Relaxed structures: WMo2C3

One point defect at a time was put into WMo2C3: C vacancy (next to 6 Mo); Mo vacancy; N interstitial. The perfect cell has 24 atoms. Its lattice was held, and the atoms relaxed.

WMo2C3 (P-6m2), relaxed in PBEsol:
{"group": "P-6m2", "cell": {"a": 2.894, "c": 8.441}, "sites": [["C", "1d", "1/3", "2/3", 0.5], ["C", "2h", "1/3", "2/3", 0.1671], ["Mo", "2g", 0, 0, 0.3339], ["W", "1a", 0, 0, 0]]}

A neutral C vacancy (next to 6 Mo) in WMo2C3 (P-6m2), 24-atom cell, relaxed in PBEsol:
{"group": "P-6m2", "cell": {"a": 5.787, "c": 8.441}, "sites": [["C", "2i", "2/3", "1/3", 0.1688], ["C", "3k", 0.1675, 0.335, 0.5], ["C", "6n", 0.168, 0.3359, 0.1675], ["Mo", "2g", 0, 0, 0.3345], ["Mo", "6n", 0.5002, 0.0003, 0.331], ["W", "1a", 0, 0, 0], ["W", "3j", 0.5009, 0.0017, 0]]}

A neutral C vacancy (next to 6 Mo) in WMo2C3 (P-6m2), 24-atom cell, relaxed in r2SCAN:
{"group": "P-6m2", "cell": {"a": 5.822, "c": 8.472}, "sites": [["C", "2i", "2/3", "1/3", 0.1678], ["C", "3k", 0.1675, 0.335, 0.5], ["C", "6n", 0.1678, 0.3357, 0.1672], ["Mo", "2g", 0, 0, 0.3345], ["Mo", "6n", 0.5003, 0.0007, 0.3303], ["W", "1a", 0, 0, 0], ["W", "3j", 0.5009, 0.0018, 0]]}

A neutral Mo vacancy in WMo2C3 (P-6m2), 24-atom cell, relaxed in PBEsol:
{"group": "P3m1", "cell": {"a": 5.787, "c": 8.441}, "sites": [["C", "1c", "2/3", "1/3", 0.1673], ["C", "1c", "2/3", "1/3", 0.5038], ["C", "1c", "2/3", "1/3", 0.8293], ["C", "3d", 0.1664, 0.3328, 0.1672], ["C", "3d", 0.1741, 0.3482, 0.8375], ["C", "3d", 0.175, 0.35, 0.495], ["Mo", "1a", 0, 0, 0.3437], ["Mo", "3d", 0.008, 0.504, 0.6661], ["Mo", "3d", 0.5001, 0.0002, 0.3345], ["W", "1a", 0, 0, 0.9909], ["W", "3d", 0.5003, 0.0006, 0.9994]]}

A neutral Mo vacancy in WMo2C3 (P-6m2), 24-atom cell, relaxed in r2SCAN:
{"group": "P3m1", "cell": {"a": 5.822, "c": 8.472}, "sites": [["C", "1c", "2/3", "1/3", 0.1669], ["C", "1c", "2/3", "1/3", 0.5043], ["C", "1c", "2/3", "1/3", 0.8293], ["C", "3d", 0.1667, 0.3334, 0.1667], ["C", "3d", 0.1741, 0.3482, 0.8386], ["C", "3d", 0.1749, 0.3498, 0.4945], ["Mo", "1a", 0, 0, 0.344], ["Mo", "3d", 0.0084, 0.5042, 0.6662], ["Mo", "3d", 0.5, 0.0001, 0.3344], ["W", "1a", 0, 0, 0.9903], ["W", "3d", 0.5004, 0.0007, 0.9993]]}

A neutral N interstitial in WMo2C3 (P-6m2), 24-atom cell, relaxed in PBEsol:
{"group": "P3m1", "cell": {"a": 5.787, "c": 8.441}, "sites": [["C", "1a", 0, 0, 0.1756], ["C", "1a", 0, 0, 0.4934], ["C", "1a", 0, 0, 0.7564], ["C", "3d", 0.0026, 0.5013, 0.1702], ["C", "3d", 0.0045, 0.5022, 0.4961], ["C", "3d", 0.5032, 0.0065, 0.834], ["Mo", "1b", "1/3", "2/3", 0.3335], ["Mo", "1b", "1/3", "2/3", 0.667], ["Mo", "3d", 0.3323, 0.1662, 0.3342], ["Mo", "3d", 0.3474, 0.1737, 0.6559], ["N", "1a", 0, 0, 0.9057], ["W", "1b", "1/3", "2/3", 0.9996], ["W", "3d", 0.3441, 0.172, 0.0102]]}

A neutral N interstitial in WMo2C3 (P-6m2), 24-atom cell, relaxed in r2SCAN:
{"group": "P3m1", "cell": {"a": 5.822, "c": 8.472}, "sites": [["C", "1a", 0, 0, 0.1756], ["C", "1a", 0, 0, 0.4925], ["C", "1a", 0, 0, 0.7567], ["C", "3d", 0.0022, 0.5011, 0.1695], ["C", "3d", 0.0041, 0.5021, 0.4963], ["C", "3d", 0.5033, 0.0066, 0.8346], ["Mo", "1b", "1/3", "2/3", 0.3334], ["Mo", "1b", "1/3", "2/3", 0.6671], ["Mo", "3d", 0.3324, 0.1662, 0.3341], ["Mo", "3d", 0.3469, 0.1735, 0.656], ["N", "1a", 0, 0, 0.9054], ["W", "1b", "1/3", "2/3", 0.9996], ["W", "3d", 0.3439, 0.1719, 0.0102]]}
